Computed properties of Pd2Cu2Sn (I4mm)

This crystal was derived from Au2Cu2Sn (Imm2; itself made from Cu by substitution) by replacing Au by Pd.

The geometry is from r2SCAN (our DFT code, 500 eV cutoff) under symmetry constraints. Values from the hybrid HSE06 (our DFT code), the machine-learned potential MACE-MPA-0 and the hybrid HISS (our DFT code) follow a separate relaxation.

Computing times, on virtual CPUs of a shared AMD EPYC server
Method | k-points | One run
r2SCAN (our DFT code) | 10×10×10 | 70 s on 1 CPU
r2SCAN (GPAW) | 10×10×10 | not given
r2SCAN (our DFT code, second run) | 10×10×10 | 1.7 min on 1 CPU
HISS (our DFT code) | 8×8×8 | 54 s on 6 CPUs
HSE06 (our DFT code) | 8×8×8 | 56 s on 6 CPUs
MACE-MPA-0 | n/a | under 1 s on 1 CPU
One run is the wall time to compute the 5-atom cell from scratch, at fixed geometry with those k-points, plus any analysis of its bands, orbitals and charges, which differs between methods.

HSE06 tends to make a metal's bands too wide and its moments too large, so a GGA is often nearer to measurement. HISS tends to make a metal's bands too wide and its moments too large, so a GGA is often nearer to measurement. HISS is a doubly range-separated hybrid on PBE, with exact exchange only at middle range. The density of states is a broadened average over interpolated bands, and can be 20% or more from the value at the Fermi level itself.

data_Pd2Cu2Sn
_symmetry_space_group_name_H-M 'I4mm'
_symmetry_Int_Tables_number 107
_cell_length_a 3.248
_cell_length_b 3.248
_cell_length_c 14.131
_cell_angle_alpha 90
_cell_angle_beta 90
_cell_angle_gamma 90
loop_
_atom_site_label
_atom_site_fract_x
_atom_site_fract_y
_atom_site_fract_z
Cu1 0 0 0.3933
Cu2 0 0 0.2102
Sn1 0 0 0.6026
Pd1 0 0 0.995
Pd2 0 0 0.7989

Property | r2SCAN | HSE06 | MACE-MPA-0 | HISS
Formation energy (eV/atom) | −0.157 | −0.294 | −0.193 | n/a
Volume per atom (Å³) | 14.91 | 15.10 | 15.44 | 15.00
Bulk modulus (GPa) | n/a | 126 | n/a | n/a
Density of states at E_F (states/eV per atom) | 0.36 | 0.27 | n/a | 0.25
Highest phonon at Γ (cm⁻¹) | 183 | 182 | 172 | n/a

It has no band gap in r2SCAN. It has none in HISS or HSE06 either.

At 0 K, r2SCAN finds no imaginary vibration at the zone centre, though PBEsol in our DFT code finds almost no stiffness against one strain.